Crystal record: WMoP3N (Cm)

WMoP3N was built from WMoP3As (Cm; itself made from WP2 by substitution) by replacing As by N.

Method
Structure relaxed by r2SCAN in the program VASP. Relaxed separately: PBEsol (Quantum ESPRESSO) and the machine-learned potential PET-MAD-S 1.6.

Computing times, on virtual CPUs of a shared Intel Xeon server
Method | k-points | One run
r2SCAN (VASP) | 12×12×7 | not given
PBEsol (Quantum ESPRESSO) | 12×12×7 | 3.2 min on 16 CPUs
TPSS (VASP) | 12×12×7 | not given
PET-MAD-S 1.6 | n/a | under 1 s on 1 CPU
One run is the wall time to compute the 6-atom cell from scratch, at fixed geometry with those k-points, plus any analysis of its bands, orbitals and charges, which differs between methods.

The formation energy's elemental references include orthorhombic P. The density of states is a broadened average over interpolated bands, and can be 20% or more from the value at the Fermi level itself. The k-mesh alone can make changes of about 3% in the density of states, so its trend here is hardly resolved.

Properties
Property | Method and value
Formation energy (eV/atom) | r2SCAN gives −0.312, PBEsol gives −0.390, PET-MAD-S 1.6 gives −0.278
Volume per atom (Å³) | r2SCAN gives 13.30, PBEsol gives 12.99, PET-MAD-S 1.6 gives 13.47
Bulk modulus (GPa) | PET-MAD-S 1.6 gives 161
Density of states at E_F (states/eV per atom) | r2SCAN gives 0.17, PBEsol gives 0.17

It has no band gap in r2SCAN, and the states at the Fermi level are mainly Mo d and W d.

Stability
At 0 K, PET-MAD-S 1.6 finds no imaginary vibration in a supercell of 48 atoms.

Structure
The crystal is monoclinic (Cm). Its primitive cell in extended XYZ format, in Å:
6
Lattice="5.4884 1.5474 -0.0583 5.4884 -1.5474 -0.0583 0.0504 0 -4.699" pbc="T T T"
P 10.115 0 -2.856
P 0.74 0 -0.537
P 2.284 0 -3.782
N 8.993 0 -1.565
Mo 6.538 0 -2.433
W 4.379 0 -0.145